Relaxed structures: Cu2ZnO4

In Cu2ZnO4, every Cu atom was replaced by Ag or Au. Each began in the structure of Cu2ZnO4, and the atoms and the lattice relaxed within its symmetry.

Cu2ZnO4 (Fd-3m), spin-polarized, relaxed in r2SCAN (VASP):
{"group": "Fd-3m", "origin": 2, "cell": {"a": 8.282}, "sites": [["Cu", "16c", 0, 0, 0], ["O", "32e", 0.011, 0.011, 0.239], ["Zn", "8b", 0.125, 0.125, 0.625]]}

Ag2ZnO4 (Fd-3m), unstable to distortion according to a learned potential, relaxed in r2SCAN (VASP):
{"group": "Fd-3m", "origin": 2, "cell": {"a": 8.848}, "sites": [["Ag", "16c", 0, 0, 0], ["O", "32e", 0.0039, 0.0039, 0.2461], ["Zn", "8b", 0.125, 0.125, 0.625]]}

Ag2ZnO4 (Fd-3m), unstable to distortion according to a learned potential, relaxed in PBEsol (Quantum ESPRESSO):
{"group": "Fd-3m", "origin": 2, "cell": {"a": 8.822}, "sites": [["Ag", "16c", 0, 0, 0], ["O", "32e", 0.0042, 0.0042, 0.2458], ["Zn", "8b", 0.125, 0.125, 0.625]]}

Au2ZnO4 (Fd-3m), unstable to distortion according to a learned potential, relaxed in PBEsol (Quantum ESPRESSO):
{"group": "Fd-3m", "origin": 2, "cell": {"a": 8.951}, "sites": [["Au", "16c", 0, 0, 0], ["O", "32e", 0.0047, 0.0047, 0.2453], ["Zn", "8b", 0.125, 0.125, 0.625]]}

Ag2ZnO4 (Fd-3m), held on the lattice of Cu2ZnO4, relaxed in r2SCAN (VASP):
{"group": "Fd-3m", "origin": 2, "cell": {"a": 8.283}, "sites": [["Ag", "16c", 0, 0, 0], ["O", "32e", 0.0015, 0.0015, 0.2485], ["Zn", "8b", 0.125, 0.125, 0.625]]}

Ag2ZnO4 (Fd-3m), held on the lattice of Cu2ZnO4, relaxed in PBEsol (Quantum ESPRESSO):
{"group": "Fd-3m", "origin": 2, "cell": {"a": 8.272}, "sites": [["Ag", "16c", 0, 0, 0], ["O", "32e", 0.0014, 0.0014, 0.2486], ["Zn", "8b", 0.125, 0.125, 0.625]]}
